CaFe2Ni3As3 (Cmcm)

The starting structure is that of EuNi5As3 (Cmcm), with the Ni on one of its sites replaced by Fe, and Eu replaced by Ca.

VASP relaxed the atoms and the lattice in PBE, with PBE PAW potentials (Ca_pv, Fe_pv, Ni_pv, As), a 520 eV cutoff, Gaussian smearing of 0.1 eV and 8×8×2 k-points along the computed cell's own vectors. The spins are collinear and spin–orbit coupling is left out, so no moment has an orbital part. An atom's moment is the part within a sphere round it, so the atoms' moments needn't add up to the cell's. In a test, such moments on V to Ni lay typically 0.2 to 0.4 μB from measured ordered moments. In a test, a search of spin orders like the one below ended with antiparallel spins for three in four known antiferromagnets, and with parallel ones for seven in eight ferromagnets.

Computing times, on virtual CPUs of a shared server
Method | k-points | Work | Runs | Total CPU time
PBE (VASP) | 8×8×2 | 1 cell of 18 atoms, relaxed | 8 | 10 h
A total includes any relaxation, mostly from another method's geometry, and further runs for band edges, spin states, other properties or references, whose cells and meshes can differ.

The PBE formation energy is against the pure elements, each relaxed by the same method, and has no fitted corrections. In a test on known compounds, such values lay typically 0.05 eV per atom from measured enthalpies, and over 0.18 in one case of ten. It doesn't show whether the crystal is stable against other compounds.

Net spin moment of the 18-atom cell: PBE gives 0.00 μB
Formation energy: PBE gives −0.411 eV/atom
Volume: PBE gives 14.87 Å³ per atom

In PBE the state given has antiparallel spins that cancel, and no gap or one of under 0.1 eV. Its spins started with sizes of 3 μB on Fe. The crystal was first relaxed from a start with parallel spins, and two other patterns of signs were then tried at that geometry. The lower lay 28 meV per atom of Fe below the first state, so it was relaxed in its turn and is the one given. The first had parallel spins, with a net moment of 2.81 μB for this cell. An order that wasn't tried may lie lower. The relaxation kept the symmetry of the atoms and their starting spins. Any distortions of under 0.02 Å were then averaged out.

The crystal is orthorhombic (Cmcm). Its 18-atom cell in JSON:
{"lattice_angstrom": [[1.8407, -6.1699, 0.0], [1.8407, 6.1699, 0.0], [0.0, 0.0, 11.7833]], "species": ["Ca", "Ca", "Fe", "Fe", "Fe", "Fe", "Ni", "Ni", "Ni", "Ni", "Ni", "Ni", "As", "As", "As", "As", "As", "As"], "fractional": [[0.6546, 0.3454, 0.75], [0.3454, 0.6546, 0.25], [0.6937, 0.3063, 0.4344], [0.3063, 0.6937, 0.9344], [0.6937, 0.3063, 0.0656], [0.3063, 0.6937, 0.5656], [0.5, 0.5, 0.5], [0.5, 0.5, 0.0], [0.0495, 0.9505, 0.1431], [0.9505, 0.0495, 0.8569], [0.9505, 0.0495, 0.6431], [0.0495, 0.9505, 0.3569], [0.1222, 0.8778, 0.9546], [0.6184, 0.3816, 0.25], [0.1222, 0.8778, 0.5454], [0.8778, 0.1222, 0.4546], [0.3816, 0.6184, 0.75], [0.8778, 0.1222, 0.0454]]}

Spin moments in μB, in the same order of atoms:
PBE: 0.00 0.00 1.55 1.55 −1.55 −1.55 0.00 0.00 −0.04 0.04 −0.04 0.04 0.00 0.00 0.00 0.00 0.00 0.00